Relaxed structures: K2Au2I3Cl3

In K2Au2I3Cl3, every Cl atom was replaced by F or Br. Each began in the structure of K2Au2I3Cl3, and the atoms and the lattice relaxed within its symmetry.

K2Au2I3Br3 (Fmm2), unstable to distortion according to a learned potential, relaxed in PBE (GPAW):
{"group": "Fmm2", "cell": {"a": 11.634, "b": 11.783, "c": 11.734}, "sites": [["Au", "4a", 0, 0, 0.0052], ["Au", "4a", 0, 0, 0.5229], ["Br", "4a", 0, 0, 0.7898], ["Br", "8c", 0, 0.2103, 0.5275], ["I", "4a", 0, 0, 0.2346], ["I", "8d", 0.2344, 0, 0.0025], ["K", "8b", 0.25, 0.25, 0.1937]]}

K2Au2I3Br3 (Fmm2), held on the lattice of K2Au2I3Cl3, relaxed in PBE (GPAW):
{"group": "Fmm2", "cell": {"a": 11.419, "b": 11.5, "c": 11.627}, "sites": [["Au", "4a", 0, 0, 0.0023], ["Au", "4a", 0, 0, 0.5183], ["Br", "4a", 0, 0, 0.7846], ["Br", "8d", 0.217, 0, 0.5246], ["I", "4a", 0, 0, 0.2341], ["I", "8c", 0, 0.2373, 0.9992], ["K", "8b", 0.25, 0.25, 0.2065]]}
